Crystal record: Hf2SnTe3H6 (Cm)

This crystal was derived from HfTeH2 (R3m) by replacing 33.3% of the Hf by Ti in an ordered pattern, then replacing Ti by Sn.

How was it computed?
We optimised the atoms and lattice with plane-wave PBEsol in our DFT code, keeping the symmetry. For comparison we relaxed it with the hybrid HISS+SOC (our DFT code) and the machine-learned potential PET-OMAD-S.

Computing times, on virtual CPUs of a shared AMD EPYC server
Method | k-points | One run
PBEsol (our DFT code) | 6×6×6 | 89 s on 1 CPU
r2SCAN (our DFT code) | 6×6×6 | 96 s on 1 CPU
TM (VASP) | 6×6×6 | not given
HSE06 (VASP) | 3×3×3 | not given
HISS+SOC (our DFT code) | 6×6×6 | 8.5 min on 16 CPUs
PET-OMAD-S | n/a | under 1 s on 1 CPU
One run is the wall time to compute the 12-atom cell from scratch, at fixed geometry with those k-points, plus any analysis of its bands, orbitals and charges, which differs between methods.

PBEsol: This metal's shear constants change too much with the k-mesh or smearing to give. HISS+SOC tends to make a metal's bands too wide and its moments too large, so a GGA is often nearer to measurement. HISS is a doubly range-separated hybrid on PBE, with exact exchange only at middle range. The density of states is a broadened average over interpolated bands, and can be 20% or more from the value at the Fermi level itself.

Where are the atoms?
The crystal is monoclinic (Cm). Its primitive cell in extended XYZ format, in Å:
12
Lattice="0 2.0473 -5.102 0 -6.2356 -0.0382 -5.402 -3.1178 -0.0191" pbc="T T T"
H 0 -0.11 -4.878
H -1.877 -3.107 -4.839
H -3.525 -6.224 -4.858
H -3.434 -2.221 -4.426
H 0 -1.862 -4.333
H -1.968 -5.339 -4.445
Te -3.508 -4.229 -2.17
Te 0 -4.058 -2.084
Te -1.894 -1.111 -2.151
Sn 0 0.002 -0.007
Hf -1.81 -1.075 -5.091
Hf -3.592 -4.193 -5.11

What is known of its stability?
At 0 K, PBEsol finds no imaginary vibration at the zone centre, though r2SCAN in our DFT code finds it unstable against strain.

What does the calculation predict?
Property | PBEsol | HISS+SOC | PET-OMAD-S
Formation energy (eV/atom) | −0.206 | n/a | −0.224
Volume per atom (Å³) | 14.36 | 14.65 | 14.38
Bulk modulus (GPa) | 74 | n/a | 67
Density of states within 0.4 eV of E_F (states/eV per atom) | 0.33 | 0.27 | n/a
Highest phonon at Γ (cm⁻¹) | 1212 | n/a | 1214

It has no band gap in PBEsol. It has none in HISS+SOC either.